Crystal record: Re6GaIr (P4/mmm)

This crystal was modelled from Re3Ir (I4/mmm) by making a 1 + 1 superlattice of Ir and Ga (001) planes.

How was it computed?
The geometry is from r2SCAN (VASP, 450 eV cutoff) under symmetry constraints. Values from the machine-learned potential PET-OMat-S follow a separate relaxation.

Computing times, on virtual CPUs of a shared server
Method | k-points | One run
r2SCAN (VASP) | 10×10×5 | not given
r2SCAN (GPAW) | 10×10×5 | 3.4 min on 8 CPUs
SCAN (VASP) | 10×10×5 | not given
PET-OMat-S | n/a | under 1 s on 1 CPU
One run is the wall time to compute the 8-atom cell from scratch, at fixed geometry with those k-points, plus any analysis of its bands, orbitals and charges, which differs between methods.

A machine-learned potential finds that this structure, once disturbed, distorts and gains at least 33 meV per atom. The density of states is a broadened average over interpolated bands, and can be 20% or more from the value at the Fermi level itself.

Where are the atoms?
The crystal is tetragonal (P4/mmm). Its primitive cell in extended XYZ format, in Å:
8
Lattice="3.8817 0 0 0 3.8817 0 0 0 7.7567" pbc="T T T"
Re 0 1.941 1.969
Re 1.941 0 5.787
Re 1.941 0 1.969
Re 0 1.941 5.787
Re 1.941 1.941 0
Re 0 0 3.878
Ga 0 0 0
Ir 1.941 1.941 3.878

What is known of its stability?
At 0 K, PET-OMat-S finds it unstable, with imaginary vibration in a supercell of 32 atoms (down to 48i cm⁻¹). In r2SCAN it is unstable against its elements.

What does the calculation predict?
Method | Formation energy (eV/atom) | Volume per atom (Å³) | Bulk modulus (GPa) | Density of states within 0.4 eV of E_F (states/eV per atom)
r2SCAN | 0.101 | 14.61 | n/a | 0.92
PET-OMat-S | 0.104 | 14.93 | 291 | n/a

It has no band gap in r2SCAN, and the states at the Fermi level are mainly Re d.